Tetragonal Sr2AuAl7 from first principles

The starting structure is a calculated one from the Alexandria database (agm003511106).

r2SCAN: meta-GGA DFT (our DFT code), gave the structure
PBEsol: plane-wave DFT (our DFT code), relaxed for itself
MACE-MPA-0: machine-learned potential, relaxed for itself

Computing times, on virtual CPUs of a shared AMD EPYC server
Method | k-points | One run
r2SCAN (our DFT code) | 7×7×3 | 26 s on 1 CPU
PBEsol (our DFT code) | 7×7×3 | 21 s on 1 CPU
SCAN (VASP) | 7×7×3 | not given
OFR2 (VASP) | 7×7×3 | not given
HSE06 (our DFT code) | 7×7×3 | 42 s on 4 CPUs
MACE-MPA-0 | n/a | under 1 s on 1 CPU
One run is the wall time to compute the 10-atom cell from scratch, at fixed geometry with those k-points, plus any analysis of its bands, orbitals and charges, which differs between methods.

The resistivity is only the part that phonons cause in a perfect, ordered crystal, by the Boltzmann equation with harmonic phonons and no thermal expansion. In tests, half of 74 compounds measured 1.1 to 2 times r2SCAN's value, or 1.2 to 2.1 times PBEsol's, in part from their defects. A quarter measured more, carbides often several times as much, and a few about a third less than was computed. Spin-orbit coupling is left out, and can matter with Au: in tests with Ta, W, Re, Ir and Pt, leaving it out put the resistivity 4 to 36% low. The mean over directions is the inverse of the mean conductivity, and is near a polycrystal's value.

The crystal is tetragonal (P-4m2). Its primitive cell in extended XYZ format, in Å:
10
Lattice="4.3625 0 0 0 4.3625 0 0 0 11.4101" pbc="T T T"
Al 2.181 2.181 0
Al 2.181 2.181 5.705
Al 0 0 5.705
Al 0 2.181 7.278
Al 2.181 0 4.132
Al 0 2.181 9.924
Al 2.181 0 1.486
Sr 0 2.181 2.817
Sr 2.181 0 8.593
Au 0 0 0

Method | Formation energy (eV/atom) | Volume per atom (Å³) | Resistivity from phonons at 300 K (mean over directions), in μΩ cm | Bulk modulus (GPa)
r2SCAN | −0.372 | 21.72 | 19.2 | n/a
PBEsol | −0.334 | 21.25 | 19.1 | 63
MACE-MPA-0 | −0.332 | 21.78 | n/a | 58

It has no band gap in r2SCAN, and the states at the Fermi level are mainly Al p. It has none in HSE06 either.

At 0 K, r2SCAN finds no imaginary vibration in a supercell of 180 atoms.